Relaxed structures: AuZn

Films of AuZn with (10-10) faces were cut to different thicknesses. Each has the bulk's composition, and bare surfaces. The in-plane lattice was held at the bulk's, and all atoms relaxed.

AuZn (P63/mmc), relaxed in PBEsol (Quantum ESPRESSO):
{"group": "P6_3/mmc", "cell": {"a": 3.93, "c": 5.38}, "sites": [["Au", "2a", 0, 0, 0], ["Zn", "2c", "1/3", "2/3", 0.25]]}

The (10-10) surface of AuZn (P63/mmc), 3.4 Å film, relaxed in PBEsol (Quantum ESPRESSO):
4
Lattice="3.9296 0 0 0 5.3796 0 0 0 15.2742" pbc="T T F"
Zn 0 1.345 6.923
Au 1.965 0 7.637
Au 1.965 2.69 7.637
Zn 0 4.035 8.352

The (10-10) surface of AuZn (P63/mmc), 6.8 Å film, relaxed in PBEsol (Quantum ESPRESSO):
8
Lattice="3.9296 0 0 0 5.3796 0 0 0 18.6854" pbc="T T F"
Zn 0 1.345 6.88
Au 1.965 2.712 7.678
Au 1.965 5.357 7.678
Zn 0 4.035 8.724
Zn 1.965 1.345 9.961
Au 0 0.023 11.008
Au 0 2.667 11.008
Zn 1.965 4.035 11.805

The (10-10) surface of AuZn (P63/mmc), 10.2 Å film, relaxed in PBEsol (Quantum ESPRESSO):
12
Lattice="3.9296 0 0 0 5.3796 0 0 0 22.0967" pbc="T T F"
Zn 0 1.345 6.821
Au 1.965 2.71 7.665
Au 1.965 5.359 7.665
Zn 0 4.035 8.772
Zn 1.965 1.345 9.93
Au 0 0 11.048
Au 0 2.69 11.048
Zn 1.965 4.035 12.167
Zn 0 1.345 13.325
Au 1.965 0.02 14.432
Au 1.965 2.67 14.432
Zn 0 4.035 15.276

The (10-10) surface of AuZn (P63/mmc), 13.6 Å film, relaxed in PBEsol (Quantum ESPRESSO):
16
Lattice="3.9296 0 0 0 5.3796 0 0 0 25.508" pbc="T T F"
Zn 0 1.345 6.921
Au 1.965 2.715 7.694
Au 1.965 5.355 7.694
Zn 0 4.035 8.764
Zn 1.965 1.345 9.964
Au 0 2.691 11.048
Au 0 5.379 11.048
Zn 1.965 4.035 12.187
Zn 0 1.345 13.321
Au 1.965 0.001 14.46
Au 1.965 2.689 14.46
Zn 0 4.035 15.544
Zn 1.965 1.345 16.744
Au 0 0.025 17.814
Au 0 2.665 17.814
Zn 1.965 4.035 18.587
